Relaxed structures: LiCuS2

Biaxial strain was applied to LiCuS2 in the (010) plane. Positive strain is tensile. Indices refer to the conventional cell of the ordered crystal (Pnnm). The atoms and the rest of the lattice relaxed, so that the only stress is the imposed one.

LiCuS2 (Pnnm), -1.5% biaxial strain in the (010) plane, relaxed in PBEsol (GPAW):
{"group": "Pnnm", "cell": {"a": 5.756, "b": 6.617, "c": 3.308}, "sites": [["Cu", "2a", 0, 0, 0], ["Li", "2d", 0, 0.5, 0.5], ["S", "4g", 0.1897, 0.8504, 0.5]]}

LiCuS2 (Pnnm), -3% biaxial strain in the (010) plane, relaxed in PBEsol (GPAW):
{"group": "Pnnm", "cell": {"a": 5.668, "b": 6.719, "c": 3.258}, "sites": [["Cu", "2a", 0, 0, 0], ["Li", "2d", 0, 0.5, 0.5], ["S", "4g", 0.1924, 0.8486, 0.5]]}

LiCuS2 (Pnnm), -4.5% biaxial strain in the (010) plane, relaxed in PBEsol (GPAW):
{"group": "Pnnm", "cell": {"a": 5.58, "b": 6.828, "c": 3.207}, "sites": [["Cu", "2a", 0, 0, 0], ["Li", "2d", 0, 0.5, 0.5], ["S", "4g", 0.1949, 0.8468, 0.5]]}

LiCuS2 (Pnnm), -4.5% biaxial strain in the (010) plane, other dimensions held, relaxed in PBEsol (GPAW):
{"group": "Pnnm", "cell": {"a": 5.58, "b": 6.521, "c": 3.207}, "sites": [["Cu", "2a", 0, 0, 0], ["Li", "2d", 0, 0.5, 0.5], ["S", "4g", 0.1993, 0.8443, 0.5]]}
